Computed properties of Hg5Se2Te3 (Cm)

Hg5Se2Te3 was modelled from Cd5Se2Te3 (Cm; itself made from CdTe by substitution) by replacing Cd by Hg.

How was it computed?
Structure relaxed by PBE in the program VASP. Relaxed separately: the machine-learned potential MACE-MPA-0+D3(BJ).

Computing times, on virtual CPUs of a shared server
Method | k-points | One run
PBE (VASP) | 6×6×6 | 3 min on 4 CPUs
revTPSS (VASP) | 6×6×6 | 5.7 min on 12 CPUs
MACE-MPA-0+D3(BJ) | n/a | under 1 s on 1 CPU
One run is the wall time to compute the 10-atom cell from scratch, at fixed geometry with those k-points, plus any analysis of its bands, orbitals and charges, which differs between methods.

Where are the atoms?
The crystal is monoclinic (Cm). Its primitive cell in POSCAR format:
Hg5Se2Te3
1.0
0 -4.608 0
7.6238 2.304 -0.0144
2.0607 -2.304 9.7723
Se Hg Te
2 5 3
Direct
0.4556 0.0526 0.1414
0.2456 0.248 0.7568
0.0027 0.0058 0.0004
0.3981 0.5914 0.7952
0.7931 0.2027 0.6165
0.2152 0.8148 0.3844
0.591 0.3845 0.2025
0.6549 0.8558 0.5461
0.0457 0.4469 0.3556
0.8482 0.6476 0.9512

What is known of its stability?
At 0 K, MACE-MPA-0+D3(BJ) finds no imaginary vibration in a supercell of 40 atoms.

What does the calculation predict?
Property | PBE | MACE-MPA-0+D3(BJ)
Formation energy (eV/atom) | −0.174 | −0.130
Volume per atom (Å³) | 34.34 | 33.06
Bulk modulus (GPa) | n/a | 40

It has no band gap in PBE.